Relaxed structures from a DFT study of Ta on Be's site in BeO (P63mc)

They can include metastable forms and reference structures, such as a clean host or a free molecule. Learned potentials proposed many of the starting structures, and made any amorphous part.

A periodic cell (Be51O52Ta, charge -5, net moment 2 μB), relaxed in DD-RSH-CAM:
104
Lattice="6.7271 6.991 0 -2.6908 9.3213 0 4.0363 2.3303 8.741" pbc="T T T"
Be 1.369 3.942 0.079
Be 5.339 6.181 0.086
Be -1.3 8.434 0.102
Be 3.899 8.561 0.117
Be 0.088 10.844 0.077
Be 5.312 10.991 0.12
O 4.051 3.889 1.63
O 0.007 6.183 1.647
O 2.692 6.254 1.612
O 1.312 8.542 1.644
O 2.678 10.863 1.621
O 4.05 13.202 1.621
O 1.402 3.937 1.723
O 5.41 6.158 1.729
O -1.349 8.464 1.748
O 0.052 10.884 1.716
O 3.95 8.603 1.772
O 6.731 8.555 1.823
O 5.295 10.913 1.774
Be 2.682 3.097 2.143
Be 4.036 5.473 2.122
Be 2.727 12.405 2.089
Be 1.361 5.456 2.199
Be -0.002 7.742 2.212
Be 2.66 7.785 2.21
Be 5.374 7.777 2.154
Be -1.348 10.088 2.182
Be 1.35 10.092 2.197
Be 3.995 10.12 2.247
Be 6.718 10.116 2.16
Be 5.37 12.439 2.213
Be 4.039 14.725 2.227
O 2.64 3.081 3.71
O 4.018 5.502 3.687
O 2.753 12.381 3.665
O 1.345 5.46 3.822
O 0.012 7.756 3.809
O 2.686 7.764 3.823
O 5.372 7.775 3.839
O 8.077 7.764 3.826
O 1.356 10.082 3.821
O 6.71 10.125 3.842
O 5.381 12.436 3.826
O 4.038 14.742 3.844
O 4.029 10.091 3.869
Be 4.044 3.881 3.956
Be 1.335 3.903 4.359
Be 2.685 6.214 4.366
Be 5.392 6.218 4.354
Be 1.343 8.517 4.429
Be 4.032 8.53 4.385
Be 6.733 8.553 4.356
Be 0.002 10.869 4.353
Be 2.68 10.86 4.373
Be 5.376 10.887 4.388
Be 4.036 13.204 4.367
Be 6.713 13.222 4.431
Be 5.404 15.544 4.425
O 4.072 3.883 5.396
O 2.76 6.197 5.946
O 5.387 6.245 5.938
O 9.405 8.608 5.935
O 8.05 10.867 5.945
O 3.999 13.152 5.946
O 1.378 8.36 5.956
O 4.047 8.528 6.011
O 6.733 8.566 6.001
O 2.717 10.86 5.953
O 5.363 10.87 6.013
O 6.56 13.269 5.959
O 5.531 15.652 5.956
Be 2.953 3.236 6.333
Be 4.046 5.17 6.335
Be 2.489 12.556 6.343
Be 2.66 7.714 6.521
Be 5.408 7.734 6.527
Be 8.137 7.771 6.508
Be 3.997 10.088 6.543
Be 6.746 10.136 6.53
Be 5.359 12.477 6.521
Be 6.731 14.758 6.464
Be 6.055 5.05 6.838
Be 1.347 10.887 6.836
Be 8.769 12.023 6.835
O 8.063 7.712 8.192
O 2.63 7.826 8.196
O 5.457 7.805 8.182
O 4.05 9.976 8.199
O 6.63 10.138 8.19
O 5.467 12.439 8.19
O 6.736 14.756 8.201
Ta 4.072 3.881 8.265
O 6.766 5.429 8.264
O 8.092 12.437 8.28
O 8.056 17.083 8.263
O 3.132 12.134 8.508
O 3.992 5.926 8.597
O 8.98 9.909 8.611
Be 4.051 8.47 8.699
Be 6.759 8.586 8.682
Be 5.315 10.883 8.696
Be 6.755 13.206 8.662
Be 5.39 15.519 8.652
Be 8.053 15.56 8.663

A periodic cell (Be51O52Ta, charge +3), relaxed in r2SCAN:
104
Lattice="6.7271 6.991 0 -2.6908 9.3213 0 4.0363 2.3303 8.741" pbc="T T T"
Be 1.46 4.014 0.041
Be 5.306 6.054 0.042
Be 0.015 6.209 0.004
Be 2.685 6.233 0.004
Be -1.289 8.379 0.042
Be 1.33 8.532 0.004
Be 3.862 8.58 0.041
Be 0.178 10.887 0.042
Be 2.715 10.887 0.006
Be 5.28 11.022 0.042
Be 1.346 13.179 0.005
Be 4.016 13.219 0.006
O 0.003 6.212 1.649
O -1.344 8.538 1.65
O 1.341 8.545 1.649
O 4.03 8.548 1.649
O 5.384 10.888 1.65
O 1.35 3.889 1.655
O 4.03 3.875 1.669
O 2.693 6.221 1.654
O 5.369 6.211 1.655
O 6.726 8.545 1.677
O 0.009 10.869 1.656
O 2.705 10.875 1.652
O 4.032 13.216 1.652
Be 2.687 3.099 2.192
Be 4.013 5.436 2.183
Be 1.346 5.467 2.198
Be 0.019 7.751 2.204
Be 2.666 7.768 2.201
Be 1.375 10.082 2.198
Be 4.035 10.106 2.21
Be 2.708 12.419 2.172
Be 5.383 12.457 2.201
Be 4.036 14.75 2.206
Be 5.279 7.718 2.256
Be -1.248 10.033 2.255
Be 6.723 10.216 2.255
O 1.344 5.442 3.829
O 0.001 7.767 3.837
O 2.689 7.771 3.833
O 5.378 7.765 3.838
O 8.078 7.762 3.838
O 1.348 10.094 3.829
O 4.04 10.096 3.835
O 6.726 10.106 3.838
O 5.384 12.431 3.833
O 4.04 14.761 3.832
O 2.694 3.107 3.857
O 4.035 5.431 3.855
O 2.689 12.429 3.853
Be 4.04 3.882 4.136
Be 2.692 10.847 4.349
Be 4.061 13.215 4.349
Be 1.328 3.908 4.36
Be 2.667 6.234 4.352
Be 5.407 6.218 4.36
Be 1.341 8.54 4.371
Be 4.026 8.548 4.379
Be 6.729 8.548 4.373
Be 0.009 10.848 4.36
Be 5.369 10.884 4.378
Be 6.726 13.211 4.371
Be 5.389 15.521 4.379
O 2.679 6.232 6.002
O 5.402 6.224 6.004
O 4.039 8.539 6.02
O 9.409 8.526 6.004
O 1.338 8.553 6.023
O 6.733 8.551 6.015
O 2.69 10.854 6.001
O 5.373 10.879 6.019
O 8.054 10.887 6.003
O 4.056 13.21 6.002
O 6.737 13.208 6.023
O 5.379 15.526 6.023
O 4.036 3.884 6.323
Be 2.581 3.047 6.401
Be 4.037 5.563 6.401
Be 2.799 12.364 6.397
Be 8.051 7.741 6.544
Be 2.679 7.8 6.543
Be 5.393 7.793 6.543
Be 1.34 10.086 6.534
Be 4.05 10.077 6.543
Be 6.698 10.098 6.542
Be 5.415 12.425 6.544
Be 8.066 12.443 6.533
Be 4.052 14.757 6.536
Be 6.729 14.759 6.55
O 6.703 5.404 8.219
O 4.041 5.698 8.173
O 8.036 7.716 8.211
O 2.664 7.824 8.205
O 5.405 7.799 8.203
O 9.187 9.967 8.171
O 4.052 10.062 8.201
O 6.686 10.1 8.2
O 2.917 12.3 8.173
O 5.445 12.423 8.208
O 8.115 12.42 8.213
O 6.727 14.759 8.215
O 8.058 17.131 8.215
Ta 4.039 3.882 8.526

A periodic cell (Be51O52Ta, charge +3), relaxed in r2SCAN:
104
Lattice="6.7271 6.991 0 -2.6908 9.3213 0 4.0363 2.3303 8.741" pbc="T T T"
Be 1.456 4.016 0.04
Be 5.305 6.057 0.04
Be 0.015 6.208 0.004
Be 2.686 6.235 0.002
Be -1.287 8.38 0.044
Be 1.33 8.532 0.004
Be 3.865 8.578 0.043
Be 0.176 10.883 0.041
Be 2.717 10.884 0.003
Be 5.284 11.021 0.043
Be 1.343 13.177 0.007
Be 4.017 13.223 0.002
O 0.003 6.213 1.649
O 1.34 8.545 1.649
O 2.705 10.874 1.649
O 4.033 13.216 1.649
O 1.35 3.889 1.654
O 4.03 3.875 1.68
O 2.692 6.222 1.652
O 5.37 6.211 1.655
O -1.344 8.538 1.652
O 4.029 8.548 1.652
O 6.727 8.545 1.685
O 0.008 10.867 1.655
O 5.382 10.889 1.653
Be 2.678 3.094 2.186
Be 4.014 5.447 2.176
Be 1.346 5.466 2.197
Be 0.018 7.751 2.205
Be 2.666 7.77 2.202
Be 1.374 10.082 2.197
Be 4.035 10.105 2.21
Be 2.716 12.414 2.166
Be 5.383 12.457 2.202
Be 4.037 14.75 2.206
Be 5.283 7.72 2.256
Be -1.251 10.034 2.257
Be 6.722 10.213 2.255
O 1.344 5.442 3.829
O 4.036 5.433 3.85
O 0 7.767 3.839
O 2.69 7.771 3.835
O 5.378 7.765 3.84
O 8.078 7.761 3.841
O 1.348 10.093 3.829
O 4.04 10.096 3.836
O 6.726 10.107 3.839
O 2.691 12.428 3.848
O 5.383 12.431 3.834
O 4.041 14.761 3.832
O 2.692 3.106 3.852
Be 4.04 3.881 4.062
Be 2.691 10.846 4.349
Be 1.329 3.909 4.361
Be 2.666 6.232 4.351
Be 5.408 6.217 4.361
Be 1.341 8.54 4.372
Be 4.027 8.548 4.38
Be 6.729 8.548 4.374
Be 0.01 10.848 4.361
Be 5.369 10.884 4.38
Be 4.061 13.217 4.35
Be 6.726 13.212 4.372
Be 5.389 15.521 4.383
O 2.681 6.232 6.002
O 5.401 6.223 6.004
O 4.038 8.539 6.021
O 9.41 8.527 6.005
O 1.339 8.554 6.024
O 6.732 8.551 6.016
O 2.69 10.856 6.001
O 5.373 10.879 6.021
O 8.056 10.888 6.003
O 4.056 13.208 6.003
O 6.738 13.209 6.023
O 5.378 15.525 6.028
Be 2.582 3.048 6.404
O 4.035 3.883 6.353
Be 4.037 5.561 6.403
Be 2.797 12.366 6.399
Be 8.051 7.742 6.545
Be 2.679 7.8 6.544
Be 5.393 7.793 6.542
Be 1.34 10.088 6.533
Be 4.05 10.077 6.543
Be 6.699 10.099 6.542
Be 5.416 12.424 6.543
Be 8.068 12.443 6.533
Be 4.05 14.756 6.536
Be 6.73 14.759 6.552
O 6.702 5.403 8.22
O 4.042 5.706 8.178
O 8.036 7.712 8.213
O 2.662 7.824 8.206
O 5.407 7.802 8.202
O 9.182 9.964 8.177
O 4.052 10.06 8.201
O 6.685 10.102 8.2
O 2.921 12.296 8.18
O 5.446 12.423 8.207
O 8.118 12.419 8.212
O 6.726 14.76 8.218
O 8.058 17.134 8.213
Ta 4.03 3.883 8.527

A periodic cell (Be51O52Ta, charge -3), relaxed in r2SCAN:
104
Lattice="6.7271 6.991 0 -2.6908 9.3213 0 4.0363 2.3303 8.741" pbc="T T T"
Be 1.38 3.993 0.043
Be 5.299 6.135 0.045
Be 0.109 10.828 0.048
Be -1.282 8.455 0.072
Be 3.917 8.531 0.07
Be 5.352 10.996 0.071
O 4.042 3.878 1.635
O 2.685 6.25 1.615
O 2.696 10.856 1.623
O 4.055 13.212 1.626
O 1.372 3.923 1.684
O 0.008 6.205 1.657
O 5.401 6.185 1.687
O -1.342 8.49 1.728
O 1.323 8.544 1.659
O 3.995 8.57 1.725
O 0.036 10.866 1.688
O 5.346 10.904 1.726
O 6.736 8.549 1.89
Be 2.662 3.083 2.137
Be 4.03 5.48 2.121
Be 2.735 12.403 2.103
Be 1.358 5.452 2.196
Be 0.002 7.753 2.23
Be 2.672 7.785 2.209
Be 5.384 7.774 2.211
Be -1.346 10.082 2.219
Be 1.354 10.095 2.2
Be 4.03 10.107 2.224
Be 6.727 10.105 2.212
Be 5.389 12.44 2.215
Be 4.034 14.743 2.217
O 2.625 3.062 3.708
O 4.017 5.513 3.69
O 2.766 12.385 3.678
O 1.357 5.449 3.822
O 2.671 7.791 3.839
O 1.356 10.099 3.826
O 5.408 12.44 3.843
O 4.025 14.744 3.842
O 8.078 7.728 3.871
O 0.008 7.76 3.867
O 5.355 7.768 3.865
O 4.047 10.097 3.851
O 6.716 10.122 3.864
Be 4.038 3.88 3.965
Be 1.353 3.881 4.362
Be 2.697 6.226 4.364
Be 5.358 6.209 4.367
Be 4.027 8.548 4.393
Be 6.724 8.542 4.362
Be 1.34 8.566 4.424
Be -0.008 10.873 4.367
Be 2.698 10.886 4.364
Be 5.387 10.885 4.394
Be 4.035 13.191 4.369
Be 6.755 13.199 4.428
Be 5.367 15.512 4.425
O 4.059 3.883 5.407
O 5.38 6.235 5.968
O 2.702 6.256 5.958
O 6.724 8.546 6.016
O 9.385 8.529 5.964
O 1.338 8.565 6.037
O 4.033 8.552 6.026
O 2.715 10.866 5.962
O 5.38 10.874 6.026
O 8.057 10.858 5.959
O 4.064 13.178 5.967
O 6.75 13.201 6.038
O 5.363 15.509 6.044
Be 2.96 3.262 6.42
Be 4.045 5.13 6.433
Be 2.429 12.578 6.444
Be 5.373 7.744 6.537
Be 2.677 7.767 6.543
Be 8.079 7.757 6.534
Be 6.755 10.108 6.54
Be 5.392 12.44 6.54
Be 6.732 14.753 6.543
Be 4.015 10.12 6.55
Be 1.339 10.336 6.608
Be 8.321 12.296 6.623
Be 3.865 14.647 6.597
O 8.028 7.679 8.205
O 2.639 7.847 8.208
O 5.434 7.827 8.193
O 4.051 10.021 8.212
O 6.642 10.128 8.201
O 5.472 12.43 8.203
O 6.731 14.754 8.216
Ta 4.015 3.88 8.309
O 6.705 5.399 8.254
O 8.12 12.424 8.262
O 8.055 17.127 8.251
O 4.033 5.882 8.392
O 9.012 9.879 8.391
O 3.056 12.2 8.392
Be 4.051 8.515 8.724
Be 6.737 8.584 8.702
Be 5.34 10.876 8.726
Be 6.771 13.192 8.714
Be 5.36 15.493 8.713
Be 8.058 15.578 8.717

A periodic cell (Be51O52Ta, charge +2, atomic moments summing to 0.8 μB), relaxed in r2SCAN:
104
Lattice="6.7271 6.991 0 -2.6908 9.3213 0 4.0363 2.3303 8.741" pbc="T T T"
Be 1.411 3.992 0.029
Be 5.295 6.108 0.029
Be 0.012 6.201 0.004
Be 2.684 6.23 0.005
Be -1.273 8.384 0.038
Be 1.338 8.531 0.004
Be 3.894 8.564 0.026
Be 0.182 10.874 0.041
Be 2.726 10.886 0.008
Be 5.305 11.001 0.028
Be 1.338 13.182 0.011
Be 4.01 13.227 0.009
O 0.002 6.211 1.649
O 1.344 8.542 1.648
O 4.032 8.547 1.646
O 5.385 10.886 1.647
O 1.348 3.886 1.652
O 4.025 3.878 1.665
O 2.693 6.216 1.656
O 5.365 6.212 1.653
O -1.341 8.538 1.652
O 6.73 8.543 1.748
O 0.01 10.872 1.659
O 2.702 10.881 1.657
O 4.026 13.215 1.656
Be 2.69 3.106 2.201
Be 4.017 5.432 2.198
Be 1.344 5.455 2.195
Be 5.333 7.744 2.234
Be 0.016 7.755 2.203
Be 2.68 7.768 2.197
Be 1.368 10.084 2.194
Be 4.04 10.102 2.195
Be 6.726 10.153 2.235
Be 2.691 12.428 2.188
Be 5.383 12.445 2.194
Be 4.032 14.756 2.195
Be -1.291 10.061 2.251
O 1.339 5.443 3.828
O -0.001 7.769 3.839
O 2.687 7.775 3.832
O 5.374 7.765 3.845
O 8.079 7.759 3.85
O 1.348 10.092 3.828
O 4.041 10.095 3.829
O 6.721 10.107 3.844
O 5.38 12.429 3.829
O 4.04 14.764 3.826
O 2.693 3.108 3.862
O 4.033 5.427 3.864
O 2.683 12.43 3.863
Be 4.034 3.881 4.294
Be 2.668 6.232 4.349
Be 2.694 10.847 4.345
Be 4.058 13.216 4.343
Be 1.326 3.903 4.358
Be 5.398 6.218 4.361
Be 1.34 8.542 4.371
Be 4.029 8.546 4.375
Be 6.726 8.549 4.375
Be 0.008 10.854 4.366
Be 5.37 10.882 4.375
Be 6.722 13.211 4.365
Be 5.386 15.524 4.382
O 2.67 6.24 5.992
O 5.401 6.227 6.003
O 4.037 8.535 6.021
O 9.406 8.522 6.006
O 1.335 8.557 6.024
O 6.731 8.552 6.019
O 2.694 10.847 5.996
O 5.37 10.882 6.023
O 8.043 10.894 5.996
O 4.065 13.208 5.994
O 6.737 13.213 6.016
O 5.374 15.523 6.029
O 4.034 3.884 6.223
Be 2.808 12.359 6.398
Be 4.031 5.581 6.451
Be 8.05 7.741 6.549
Be 2.673 7.799 6.547
Be 5.393 7.789 6.547
Be 9.287 10.033 6.452
Be 1.337 10.095 6.539
Be 4.051 10.071 6.544
Be 6.698 10.102 6.545
Be 5.42 12.429 6.545
Be 8.066 12.445 6.538
Be 4.04 14.752 6.54
Be 6.726 14.761 6.553
O 4.007 5.725 8.138
O 9.151 9.983 8.135
O 6.691 5.395 8.216
O 8.032 7.714 8.211
O 2.653 7.831 8.207
O 5.404 7.796 8.205
O 4.063 10.044 8.2
O 6.679 10.098 8.2
O 2.996 12.252 8.152
O 5.464 12.425 8.207
O 8.103 12.428 8.208
O 6.722 14.765 8.215
O 8.059 17.145 8.215
Ta 4.103 3.841 8.486

A periodic cell (Be51O52Ta, charge -2, atomic moments summing to 0.7 μB), relaxed in r2SCAN:
104
Lattice="6.7271 6.991 0 -2.6908 9.3213 0 4.0363 2.3303 8.741" pbc="T T T"
Be 5.305 6.129 0.029
Be 3.94 8.521 0.047
Be 0.096 10.817 0.032
Be 1.393 4 0.055
Be -1.282 8.447 0.051
Be 5.332 11.002 0.079
O 4.042 3.875 1.635
O 2.69 6.245 1.622
O 2.694 10.855 1.628
O 4.05 13.22 1.623
O 1.374 3.928 1.691
O 0.007 6.208 1.657
O 5.395 6.202 1.669
O -1.344 8.512 1.702
O 1.33 8.544 1.657
O 4.012 8.56 1.698
O 0.02 10.857 1.666
O 5.336 10.913 1.731
O 6.735 8.568 1.907
Be 2.663 3.083 2.14
Be 4.034 5.471 2.133
Be 2.73 12.407 2.11
Be 1.36 5.457 2.199
Be 0 7.76 2.214
Be 2.68 7.781 2.201
Be 5.386 7.782 2.221
Be -1.348 10.094 2.231
Be 1.35 10.095 2.196
Be 4.028 10.102 2.224
Be 6.722 10.124 2.232
Be 5.384 12.449 2.214
Be 4.033 14.756 2.202
O 2.626 3.062 3.718
O 4.024 5.485 3.717
O 2.766 12.389 3.691
O 1.353 5.453 3.826
O 2.678 7.786 3.836
O 1.351 10.102 3.829
O 5.405 12.444 3.847
O 4.031 14.753 3.832
O 8.084 7.737 3.881
O 0.007 7.764 3.858
O 5.355 7.765 3.869
O 4.036 10.096 3.858
O 6.714 10.13 3.877
Be 4.039 3.858 4.012
Be 1.35 3.887 4.355
Be 2.7 6.221 4.361
Be 5.364 6.209 4.365
Be 4.028 8.546 4.393
Be 6.724 8.545 4.365
Be 1.344 8.559 4.395
Be -0.003 10.88 4.383
Be 2.691 10.891 4.375
Be 5.378 10.886 4.393
Be 4.039 13.202 4.352
Be 6.749 13.205 4.406
Be 5.372 15.52 4.41
O 4.049 3.803 5.467
O 2.699 6.235 5.965
O 5.379 6.22 5.973
O 4.029 8.549 6.029
O 6.726 8.548 6.021
O 9.413 8.543 6.001
O 1.338 8.558 6.028
O 2.692 10.875 5.995
O 5.373 10.878 6.029
O 8.058 10.881 5.973
O 4.065 13.195 5.97
O 6.754 13.199 6.038
O 5.368 15.514 6.042
Be 2.827 3.286 6.449
Be 4.044 5.119 6.402
Be 2.694 7.75 6.546
Be 5.372 7.742 6.538
Be 8.082 7.77 6.544
Be 6.743 10.104 6.542
Be 1.342 10.166 6.548
Be 5.388 12.431 6.547
Be 2.563 12.601 6.457
Be 4.013 10.116 6.558
Be 8.194 12.384 6.578
Be 3.933 14.701 6.573
Be 6.725 14.753 6.552
O 6.702 5.396 8.242
O 8.03 7.681 8.208
O 2.64 7.841 8.205
O 5.432 7.822 8.195
O 4.059 10.021 8.215
O 6.659 10.12 8.201
O 5.465 12.426 8.202
O 8.114 12.424 8.244
O 6.73 14.751 8.212
O 8.057 17.119 8.22
Ta 4.027 3.943 8.338
O 9.062 9.878 8.294
O 3.027 12.193 8.286
O 4.029 5.871 8.43
Be 4.051 8.515 8.729
Be 6.737 8.576 8.711
Be 5.353 10.868 8.731
Be 6.765 13.19 8.728
Be 5.359 15.491 8.723
Be 8.058 15.576 8.72
